Computed properties of LaScCN2O2 (P3m1)

This crystal was built from LaYCN2O2 (P3m1) by replacing Y by Sc.

Method
VASP relaxed the cell in HSE06, with PBE PAW potentials (C, N, O, Sc_sv, La), a 520 eV cutoff, Gaussian smearing of 0.02 eV, 25% exact exchange screened at 0.2 1/Å, and energies, forces and stresses corrected to twice the k-points along each axis by r2SCAN's change. A copy was also relaxed with r2SCAN (VASP) and the machine-learned potential SevenNet-l3i5.

Computing times, on virtual CPUs of a shared AMD EPYC server
Method | k-points | One run
HSE06 (VASP) | 4×4×2 | 8.2 min on 4 CPUs
r2SCAN (VASP) | 8×8×3 | 3.1 min on 1 CPU
r2SCAN+rVV10 (VASP) | 8×8×3 | 8.8 min on 1 CPU
mBEEF (VASP) | 8×8×3 | 2.5 min on 1 CPU
DD-r2SCANH (VASP) | 4×4×2 | 9.3 min on 2 CPUs
HSE06+BSE (VASP) | 8×8×3 | 11 min on 16 CPUs
SevenNet-l3i5 | n/a | under 1 s on 1 CPU
One run is the wall time to compute the 7-atom cell from scratch, at fixed geometry with those k-points, plus any analysis of its bands, orbitals and charges, which differs between methods. One run of DD-r2SCANH (VASP) leaves out the run for its permittivity. Semilocal runs correct the energies, forces and stresses of HSE06 (VASP) for a coarse k-mesh, and a single run's time leaves them out. The time of a method with +BSE in its name includes its semilocal bands and screening, but not the run whose gap it borrows.

The formation energy's elemental references include diamond-cubic C. The HSE06 k-mesh is coarse, which can put its gap about 0.05 eV off.

Structure
The crystal is trigonal (P3m1). Its primitive cell in fractional coordinates:
a, b, c = 3.75, 3.75, 8.132 Å; α, β, γ = 90°, 90°, 120°
C 0.6667 0.3333 0.668
N 0.6667 0.3333 0.5182
N 0.6667 0.3333 0.8196
O 0 0 0.302
O 0.3333 0.6667 0.102
Sc 0.3333 0.6667 0.3551
La 0 0 0.0032

La has 3 N at 2.63 and 4 O at 2.31 to 2.43 Å; Sc has 3 N at 2.54 and 4 O at 2.06 to 2.21 Å.

Stability
At 0 K, PBEsol in the program VASP finds no imaginary vibration at the zone centre.

Properties
Property | HSE06 | r2SCAN | SevenNet-l3i5
Band gap (eV) | 4.79 | 3.71 | n/a
Formation energy (eV/atom) | −2.143 | −2.260 | −2.055
Volume per atom (Å³) | 14.15 | 14.19 | 14.34
Bulk modulus (GPa) | n/a | n/a | 115
Shear modulus (GPa) | n/a | n/a | 17
Debye temperature from elasticity (K) | n/a | n/a | 282

In HSE06 the gap is direct.